Relaxed structures: Cs2AgInBr6

Hydrostatic pressure was applied to Cs2AgInBr6. The atoms and the lattice relaxed at each pressure.

Cs2AgInBr6 (Fm-3m), at 1.5 GPa, relaxed in PBEsol (VASP):
{"group": "Fm-3m", "cell": {"a": 10.749}, "sites": [["Ag", "4b", 0, 0, 0.5], ["Br", "24e", 0, 0, 0.2479], ["Cs", "8c", 0.25, 0.25, 0.25], ["In", "4a", 0, 0, 0]]}

Cs2AgInBr6 (Fm-3m), at 3 GPa, relaxed in PBEsol (VASP):
{"group": "Fm-3m", "cell": {"a": 10.619}, "sites": [["Ag", "4b", 0, 0, 0.5], ["Br", "24e", 0, 0, 0.2485], ["Cs", "8c", 0.25, 0.25, 0.25], ["In", "4a", 0, 0, 0]]}

Cs2AgInBr6 (Fm-3m), at 4.5 GPa, relaxed in PBEsol (VASP):
{"group": "Fm-3m", "cell": {"a": 10.507}, "sites": [["Ag", "4b", 0, 0, 0.5], ["Br", "24e", 0, 0, 0.249], ["Cs", "8c", 0.25, 0.25, 0.25], ["In", "4a", 0, 0, 0]]}

Cs2AgInBr6 (Fm-3m), at 6 GPa, relaxed in PBEsol (VASP):
{"group": "Fm-3m", "cell": {"a": 10.412}, "sites": [["Ag", "4b", 0, 0, 0.5], ["Br", "24e", 0, 0, 0.2494], ["Cs", "8c", 0.25, 0.25, 0.25], ["In", "4a", 0, 0, 0]]}
